Relaxed structures: CdScAlO4

In CdScAlO4, every Cd atom was replaced by Mg or Zn. Each began in the structure of CdScAlO4, and the atoms and the lattice relaxed within its symmetry.

CdScAlO4 (R3m), unstable to distortion according to a learned potential, relaxed in PBEsol (VASP):
{"group": "R3m", "cell": {"a": 3.285, "c": 27.6}, "sites": [["Al", "3a", 0, 0, 0.992], ["Cd", "3a", 0, 0, 0.7697], ["O", "3a", 0, 0, 0.1424], ["O", "3a", 0, 0, 0.2967], ["O", "3a", 0, 0, 0.6923], ["O", "3a", 0, 0, 0.8904], ["Sc", "3a", 0, 0, 0.2166]]}

MgScAlO4 (R3m), unstable to distortion according to a learned potential, relaxed in PBEsol (VASP):
{"group": "R3m", "cell": {"a": 3.267, "c": 25.633}, "sites": [["Al", "3a", 0, 0, 0.0001], ["Mg", "3a", 0, 0, 0.7775], ["O", "3a", 0, 0, 0.132], ["O", "3a", 0, 0, 0.2977], ["O", "3a", 0, 0, 0.6996], ["O", "3a", 0, 0, 0.8776], ["Sc", "3a", 0, 0, 0.2155]]}

MgScAlO4 (R3m), held on the lattice of CdScAlO4, relaxed in PBEsol (VASP):
{"group": "R3m", "cell": {"a": 3.285, "c": 27.6}, "sites": [["Al", "3a", 0, 0, 0.9982], ["Mg", "3a", 0, 0, 0.7754], ["O", "3a", 0, 0, 0.1341], ["O", "3a", 0, 0, 0.297], ["O", "3a", 0, 0, 0.6991], ["O", "3a", 0, 0, 0.8811], ["Sc", "3a", 0, 0, 0.2152]]}
